Relaxed structures: BaZrSn2O7

In BaZrSn2O7, a fraction x of the Zr atoms was replaced by Hf. Every composition used one cell of 22 atoms with 2 of these sites, and the atoms and the lattice relaxed.

BaZrSn2O7 (C2), relaxed in SG4 (VASP):
{"group": "C2", "cell": {"a": 7.567, "b": 9.029, "c": 5.227, "beta": 97.82}, "sites": [["Ba", "2a", 0, 0.0326, 0], ["O", "2b", 0, 0.2063, 0.5], ["O", "4c", 0.0996, 0.7947, 0.2444], ["O", "4c", 0.1752, 0.4659, 0.2171], ["O", "4c", 0.2028, 0.6296, 0.7781], ["Sn", "4c", 0.2343, 0.2926, 0.4389], ["Zr", "2a", 0, 0.6073, 0]]}

Ba2HfZrSn4O14 (C2), relaxed in PBEsol (VASP):
{"group": "C2", "cell": {"a": 12.085, "b": 8.871, "c": 7.566, "beta": 121.02}, "sites": [["Ba", "2a", 0, 0.0397, 0], ["Ba", "2b", 0, 0.5386, 0.5], ["Hf", "2b", 0, 0.1078, 0.5], ["O", "4c", 0.1063, 0.9657, 0.4313], ["O", "4c", 0.1071, 0.4657, 0.9285], ["O", "4c", 0.1153, 0.1247, 0.8132], ["O", "4c", 0.1159, 0.6255, 0.3159], ["O", "4c", 0.1187, 0.2947, 0.5163], ["O", "4c", 0.1206, 0.7973, 0.0221], ["O", "4c", 0.2496, 0.2054, 0.249], ["Sn", "4c", 0.2215, 0.2926, 0.9848], ["Sn", "4c", 0.2218, 0.7939, 0.4869], ["Zr", "2a", 0, 0.6069, 0]]}

Ba2HfZrSn4O14 (C2), relaxed in r2SCAN (VASP):
{"group": "C2", "cell": {"a": 12.15, "b": 8.852, "c": 7.614, "beta": 121.12}, "sites": [["Ba", "2a", 0, 0.0417, 0], ["Ba", "2b", 0, 0.5406, 0.5], ["Hf", "2b", 0, 0.1081, 0.5], ["O", "4c", 0.1066, 0.964, 0.4339], ["O", "4c", 0.1075, 0.4642, 0.9303], ["O", "4c", 0.1163, 0.1257, 0.8116], ["O", "4c", 0.1174, 0.6264, 0.3151], ["O", "4c", 0.1182, 0.2943, 0.5113], ["O", "4c", 0.1199, 0.797, 0.0162], ["O", "4c", 0.2493, 0.2058, 0.2486], ["Sn", "4c", 0.2221, 0.292, 0.9865], ["Sn", "4c", 0.2228, 0.7936, 0.4895], ["Zr", "2a", 0, 0.6074, 0]]}

Ba2HfZrSn4O14 (C2), relaxed in SG4 (VASP):
{"group": "C2", "cell": {"a": 12.037, "b": 8.963, "c": 7.565, "beta": 120.79}, "sites": [["Ba", "2a", 0, 0.0355, 0], ["Ba", "2b", 0, 0.5346, 0.5], ["Hf", "2b", 0, 0.1085, 0.5], ["O", "4c", 0.1077, 0.9663, 0.4346], ["O", "4c", 0.1081, 0.4659, 0.9317], ["O", "4c", 0.1122, 0.1275, 0.8123], ["O", "4c", 0.1126, 0.6286, 0.3146], ["O", "4c", 0.1201, 0.2936, 0.5181], ["O", "4c", 0.1219, 0.796, 0.0233], ["O", "4c", 0.2496, 0.2053, 0.249], ["Sn", "4c", 0.2199, 0.2921, 0.9845], ["Sn", "4c", 0.2203, 0.7935, 0.4867], ["Zr", "2a", 0, 0.6075, 0]]}

BaHfSn2O7 (C2), relaxed in HSE06 (VASP):
{"group": "C2", "cell": {"a": 7.595, "b": 9.095, "c": 5.201, "beta": 98.84}, "sites": [["Ba", "2a", 0, 0.027, 0], ["Hf", "2a", 0, 0.611, 0], ["O", "2b", 0, 0.2048, 0.5], ["O", "4c", 0.1048, 0.7911, 0.2479], ["O", "4c", 0.1671, 0.4659, 0.2219], ["O", "4c", 0.2042, 0.6365, 0.7902], ["Sn", "4c", 0.2286, 0.2911, 0.4333]]}

BaHfSn2O7 (C2), relaxed in PBEsol (VASP):
{"group": "C2", "cell": {"a": 7.56, "b": 8.788, "c": 5.215, "beta": 97.2}, "sites": [["Ba", "2a", 0, 0.0424, 0], ["Hf", "2a", 0, 0.6079, 0], ["O", "2b", 0, 0.2045, 0.5], ["O", "4c", 0.1012, 0.7963, 0.2365], ["O", "4c", 0.1765, 0.4656, 0.2112], ["O", "4c", 0.1968, 0.6231, 0.7651], ["Sn", "4c", 0.2363, 0.2936, 0.445]]}

BaHfSn2O7 (C2), relaxed in r2SCAN (VASP):
{"group": "C2", "cell": {"a": 7.603, "b": 8.775, "c": 5.236, "beta": 97.17}, "sites": [["Ba", "2a", 0, 0.0441, 0], ["Hf", "2a", 0, 0.6083, 0], ["O", "2b", 0, 0.2047, 0.5], ["O", "4c", 0.1059, 0.7958, 0.2354], ["O", "4c", 0.1742, 0.4641, 0.212], ["O", "4c", 0.1945, 0.6244, 0.7635], ["Sn", "4c", 0.2349, 0.2932, 0.4463]]}

BaHfSn2O7 (C2), relaxed in SG4 (VASP):
{"group": "C2", "cell": {"a": 7.562, "b": 8.881, "c": 5.211, "beta": 97.58}, "sites": [["Ba", "2a", 0, 0.0382, 0], ["Hf", "2a", 0, 0.6085, 0], ["O", "2b", 0, 0.2044, 0.5], ["O", "4c", 0.1012, 0.7951, 0.2391], ["O", "4c", 0.1745, 0.466, 0.2137], ["O", "4c", 0.1989, 0.6261, 0.7713], ["Sn", "4c", 0.2349, 0.2931, 0.4419]]}
